Relaxed structures: Sc3InN4

The amount of C in Sc3InN4 was varied, by putting it in place of one N atom (next to 3 In and 3 Sc) in cells of 32 and 8 atoms. In each cell the atoms and the lattice relaxed.

C substituting for N (next to 3 In and 3 Sc) in Sc3InN4 (R-3m), 6.25% C, relaxed in PBEsol (Quantum ESPRESSO):
{"group": "R3m", "cell": {"a": 6.419, "c": 31.107}, "sites": [["C", "3a", 0, 0, 0.3761], ["In", "3a", 0, 0, 0.9999], ["In", "9b", 0.0018, 0.5009, 0.0004], ["N", "3a", 0, 0, 0.1258], ["N", "3a", 0, 0, 0.6234], ["N", "3a", 0, 0, 0.8742], ["N", "9b", 0.0028, 0.5014, 0.6212], ["N", "9b", 0.1668, 0.3336, 0.2078], ["N", "9b", 0.1669, 0.3337, 0.7112], ["N", "9b", 0.1671, 0.3343, 0.4591], ["Sc", "3a", 0, 0, 0.2494], ["Sc", "3a", 0, 0, 0.5], ["Sc", "3a", 0, 0, 0.7505], ["Sc", "9b", 0.0009, 0.5004, 0.5002], ["Sc", "9b", 0.0016, 0.5008, 0.7508], ["Sc", "9b", 0.1669, 0.3338, 0.5829]]}

C substituting for N (next to 3 In and 3 Sc) in Sc3InN4 (R-3m), 25% C, spin-polarized, relaxed in PBEsol (Quantum ESPRESSO):
8
Lattice="3.2063 0 0 -1.6032 -2.7768 0 0 1.8512 -10.6119" pbc="T T T"
N 1.603 0.926 -9.334
Sc 0 0 -8.106
C 1.603 -0.926 -6.654
In 0 -1.851 -5.267
N 0 0 -3.8
Sc 1.603 -0.926 -2.634
N 0 -1.851 -1.283
Sc 0 0 -0.065
